Computed properties of HfZr2N3 (P2/m)

The starting structure is that of ZrN (Fm-3m), with 1/3 of the Zr replaced by Hf in one ordered arrangement.

PBE: plane-wave DFT, gave the structure
SevenNet-0: machine-learned potential, relaxed for itself
r2SCAN: meta-GGA DFT, relaxed for itself

Computing times, on virtual CPUs of a shared Intel Xeon (Granite Rapids) server
Method | k-points | One run
PBE | 6×10×4 | 2.6 min on 1 CPU
r2SCAN | 6×10×4 | 3.8 min on 1 CPU
SevenNet-0 | n/a | under 1 s on 1 CPU
One run is the wall time to compute the 12-atom cell from scratch, at fixed geometry with those k-points, plus any analysis of its bands, orbitals and charges, which differs between methods.

The density of states is a broadened average over interpolated bands, and can be 20% or more from the value at the Fermi level itself.

{"space_group": "P2/m (No. 10)", "abc_angstrom": [5.614, 3.233, 7.939], "angles": [90, 90.09, 90], "sites": [["N", "1a", 0, 0, 0], ["N", "1e", 0.5, 0.5, 0], ["N", "2m", 0.6611, 0, 0.3309], ["N", "2n", 0.1723, 0.5, 0.3286], ["Zr", "2n", 0.1655, 0.5, 0.8315], ["Zr", "1c", 0, 0, 0.5], ["Zr", "1h", 0.5, 0.5, 0.5], ["Hf", "2m", 0.3322, 0, 0.1663]]}

Property | PBE | SevenNet-0 | r2SCAN
Formation energy (eV/atom) | −1.709 | −1.738 | −1.925
Volume per atom (Å³) | 12.01 | 12.10 | 11.91
Bulk modulus (GPa) | 253 | 267 | n/a
Density of states within 0.4 eV of E_F (states/eV per atom) | 0.32 | n/a | 0.31
Shear modulus (GPa) | 149 | 98 | n/a
Debye temperature from elasticity (K) | 578 | 476 | n/a
Highest phonon at Γ (cm⁻¹) | 505 | 495 | n/a

It has no band gap in PBE, and the states at the Fermi level are mainly Zr d and Hf d.

At 0 K, PBE finds no imaginary vibration at the zone centre.